Relaxed structures: Br

In pure Br, every Br atom was replaced by F, Cl or I. Each began in the structure of Br, and the atoms and the lattice relaxed within its symmetry.

Br (I4/mmm), unstable to distortion according to a learned potential, relaxed in r2SCAN+rVV10 (our DFT code):
{"group": "I4/mmm", "cell": {"a": 2.839, "c": 6.944}, "sites": [["Br", "2a", 0, 0, 0]]}

Br (I4/mmm), unstable to distortion according to a learned potential, relaxed in vdW-DF3-opt1 (Quantum ESPRESSO):
{"group": "I4/mmm", "cell": {"a": 2.839, "c": 6.891}, "sites": [["Br", "2a", 0, 0, 0]]}

Br (I4/mmm), unstable to distortion according to a learned potential, relaxed in optB88-vdW (CP2K):
{"group": "I4/mmm", "cell": {"a": 2.923, "c": 6.979}, "sites": [["Br", "2a", 0, 0, 0]]}

F (I4/mmm), unstable to distortion according to a learned potential, relaxed in r2SCAN+rVV10 (our DFT code) (doubtful):
{"group": "I4/mmm", "cell": {"a": 1.95, "c": 5.371}, "sites": [["F", "2a", 0, 0, 0]]}

F (I4/mmm), unstable to distortion according to a learned potential, relaxed in rVV10 (Quantum ESPRESSO):
{"group": "I4/mmm", "cell": {"a": 1.983, "c": 5.553}, "sites": [["F", "2a", 0, 0, 0]]}

F (I4/mmm), unstable to distortion according to a learned potential, relaxed in LDA (VASP):
{"group": "I4/mmm", "cell": {"a": 1.913, "c": 5.235}, "sites": [["F", "2a", 0, 0, 0]]}

F (I4/mmm), unstable to distortion according to a learned potential, relaxed in vdW-DF3-opt1 (Quantum ESPRESSO):
{"group": "I4/mmm", "cell": {"a": 1.954, "c": 5.477}, "sites": [["F", "2a", 0, 0, 0]]}

F (I4/mmm), unstable to distortion according to a learned potential, relaxed in optB88-vdW (CP2K):
{"group": "I4/mmm", "cell": {"a": 1.979, "c": 5.419}, "sites": [["F", "2a", 0, 0, 0]]}

Cl (I4/mmm), unstable to distortion according to a learned potential, relaxed in r2SCAN+rVV10 (our DFT code):
{"group": "I4/mmm", "cell": {"a": 2.596, "c": 6.571}, "sites": [["Cl", "2a", 0, 0, 0]]}

Cl (I4/mmm), unstable to distortion according to a learned potential, relaxed in rVV10 (Quantum ESPRESSO):
{"group": "I4/mmm", "cell": {"a": 2.644, "c": 6.635}, "sites": [["Cl", "2a", 0, 0, 0]]}

Cl (I4/mmm), unstable to distortion according to a learned potential, relaxed in LDA (VASP):
{"group": "I4/mmm", "cell": {"a": 2.545, "c": 6.408}, "sites": [["Cl", "2a", 0, 0, 0]]}

Cl (I4/mmm), unstable to distortion according to a learned potential, relaxed in vdW-DF3-opt1 (Quantum ESPRESSO):
{"group": "I4/mmm", "cell": {"a": 2.592, "c": 6.516}, "sites": [["Cl", "2a", 0, 0, 0]]}

Cl (I4/mmm), unstable to distortion according to a learned potential, relaxed in optB88-vdW (CP2K):
{"group": "I4/mmm", "cell": {"a": 2.641, "c": 6.548}, "sites": [["Cl", "2a", 0, 0, 0]]}

I (I4/mmm), unstable to distortion according to a learned potential, relaxed in r2SCAN+rVV10 (our DFT code):
{"group": "I4/mmm", "cell": {"a": 3.21, "c": 7.432}, "sites": [["I", "2a", 0, 0, 0]]}

I (I4/mmm), unstable to distortion according to a learned potential, relaxed in rVV10 (Quantum ESPRESSO):
{"group": "I4/mmm", "cell": {"a": 3.261, "c": 7.489}, "sites": [["I", "2a", 0, 0, 0]]}

I (I4/mmm), unstable to distortion according to a learned potential, relaxed in LDA (VASP):
{"group": "I4/mmm", "cell": {"a": 3.155, "c": 7.183}, "sites": [["I", "2a", 0, 0, 0]]}

I (I4/mmm), unstable to distortion according to a learned potential, relaxed in vdW-DF3-opt1 (Quantum ESPRESSO):
{"group": "I4/mmm", "cell": {"a": 3.206, "c": 7.319}, "sites": [["I", "2a", 0, 0, 0]]}

I (I4/mmm), unstable to distortion according to a learned potential, relaxed in optB88-vdW (CP2K):
{"group": "I4/mmm", "cell": {"a": 3.287, "c": 7.619}, "sites": [["I", "2a", 0, 0, 0]]}
